Magnetic moments of PbTi2VO7 (P21/m)

The starting structure is that of PbTi3O7 (P21/m), with the Ti on one of its sites replaced by V.

VASP relaxed the atoms and the lattice in PBE+U, with PBE PAW potentials (O, Ti_pv, V_pv, Pb_d), a 520 eV cutoff, Gaussian smearing of 0.05 eV, U = 3.25 eV on V d and 4×6×2 k-points along the computed cell's own vectors. r2SCAN was run once at that geometry, with no U, from the same starting spins. The spins are collinear and spin–orbit coupling is left out, so no moment has an orbital part. An atom's moment is the part within a sphere round it, so the atoms' moments needn't add up to the cell's. In a test, such moments on V to Ni lay typically 0.2 to 0.4 μB from measured ordered moments. In a test, a search of spin orders like the one below ended with antiparallel spins for three in four known antiferromagnets, and with parallel ones for seven in eight ferromagnets.

Computing times, on virtual CPUs of a shared server
Method | k-points | Work | Runs | Total CPU time
PBE+U (VASP) | 4×6×2 | 1 cell of 22 atoms, relaxed | 3 | 2.2 h
r2SCAN (VASP) | 4×6×2 | 1 cell of 22 atoms, fixed geometry | 1 | 83 min
A total includes any relaxation, mostly from another method's geometry, and further runs for band edges, spin states, other properties or references, whose cells and meshes can differ.

The PBE+U formation energy is against the pure elements, each relaxed by the same method but with no U on V. It includes the fitted corrections of Wang et al. (2021) that the Materials Project uses: −0.687 eV for each O and −1.700 eV for each V. In a test on known compounds, such values lay typically 0.05 eV per atom from measured enthalpies, and over 0.18 in one case of ten. It doesn't show whether the crystal is stable against other compounds.

Property | Method and value
Net spin moment of the 22-atom cell | PBE+U gives 2.00 μB, r2SCAN gives 2.00 μB
Formation energy | PBE+U gives −2.885 eV/atom
Volume | PBE+U gives 12.52 Å³ per atom

In PBE+U the state given has parallel spins, and a gap at the computed k-points. Its spins started with sizes of 0.6 μB on Ti and 3 μB on V. The crystal was first relaxed from a start with parallel spins, and one other pattern of signs was then tried at that geometry. The first state is the one given. The other had antiparallel spins that cancel, and lay 14 meV per atom of V above it. An order that wasn't tried may lie lower. The relaxation kept the symmetry of the atoms and their starting spins. Any distortions of under 0.02 Å were then averaged out.

The crystal is monoclinic (P21/m). Its 22-atom cell in POSCAR format:
PbTi2VO7
1.0
6.6239 0 -0.0205
0 3.8576 0
-1.5609 0 10.7829
O Ti V Pb
14 4 2 2
Direct
0.481 0.75 0.0715
0.519 0.25 0.9285
0.7479 0.75 0.384
0.2521 0.25 0.616
0.3517 0.75 0.4786
0.6483 0.25 0.5214
0.8271 0.75 0.9385
0.1729 0.25 0.0615
0.9568 0.75 0.6364
0.0432 0.25 0.3636
0.5645 0.75 0.7102
0.4355 0.25 0.2898
0.2581 0.75 0.8248
0.7419 0.25 0.1752
0.6961 0.75 0.5675
0.3039 0.25 0.4325
0.2612 0.75 0.6528
0.7388 0.25 0.3472
0.5514 0.75 0.9038
0.4486 0.25 0.0962
0.9903 0.75 0.1538
0.0097 0.25 0.8462

Spin moments in μB, in the same order of atoms:
PBE+U: −0.02 −0.02 0.00 0.00 0.00 0.00 −0.05 −0.05 0.00 0.00 0.00 0.00 −0.02 −0.02 0.01 0.01 0.00 0.00 1.06 1.06 0.00 0.00
r2SCAN: −0.02 −0.02 0.00 0.00 0.00 0.00 −0.06 −0.06 0.00 0.00 0.00 0.00 −0.02 −0.02 0.02 0.02 0.00 0.00 1.04 1.04 0.00 0.00